Hexagonal Li2Ca2SbBi from first principles

Li2Ca2SbBi was derived from Li2Ba2SbBi (P-6m2) by replacing Ba by Ca.

We optimised the atoms and lattice with plane-wave HSE06 in VASP, keeping the symmetry. For comparison we relaxed it with r2SCAN (VASP) and the machine-learned potential SevenNet-l3i5.

Computing times, on virtual CPUs of a shared AMD EPYC server
Method | k-points | One run
HSE06 (VASP) | 5×5×3 | 5.7 min on 16 CPUs
r2SCAN (VASP) | 6×6×3 | 3.4 min on 1 CPU
r2SCAN+D4 (VASP) | 6×6×3 | 3.2 min on 1 CPU
PBE0 (VASP) | 3×3×2 | 2.6 min on 4 CPUs
SevenNet-l3i5 | n/a | under 1 s on 1 CPU
One run is the wall time to compute the 6-atom cell from scratch, at fixed geometry with those k-points, plus any analysis of its bands, orbitals and charges, which differs between methods. Semilocal runs correct the energies, forces and stresses of HSE06 (VASP) and PBE0 (VASP) for a coarse k-mesh, and a single run's time leaves them out.

A machine-learned potential finds that this structure, once disturbed, distorts and gains at least 32 meV per atom. Spin-orbit coupling is left out of the properties listed below, though the crystal holds Bi and Sb.

Hexagonal, P-6m2 (No. 187), with a = 4.734 Å, c = 7.861 Å
Li 1a (0, 0, 0), 1d (1/3, 2/3, 1/2)
Sb 1c (1/3, 2/3, 0)
Ca 2i (2/3, 1/3, 0.247)
Bi 1b (0, 0, 1/2)

Band gap (eV): HSE06 gives 0.87, r2SCAN gives 0.69
Formation energy (eV/atom): HSE06 gives −0.968, r2SCAN gives −1.014, SevenNet-l3i5 gives −0.837
Volume per atom (Å³): HSE06 gives 25.42, r2SCAN gives 25.47, SevenNet-l3i5 gives 25.56
Bulk modulus (GPa): SevenNet-l3i5 gives 34
Harmonic-mean electron mass (m_e): r2SCAN gives 0.412
Harmonic-mean hole mass (m_e): r2SCAN gives 0.18

In HSE06 the gap is indirect; the valence edge is mainly Sb p and Bi p. SG4 typically makes a semiconductor's gap 1.2 eV too narrow. SG4 in the program VASP disagrees on the band gap, giving 0.00 eV. PBEsol in the program VASP disagrees on the band gap, giving 0.03 eV.

At 0 K, PBEsol in the program VASP finds it unstable, with imaginary vibration at the zone centre (down to 70i cm⁻¹).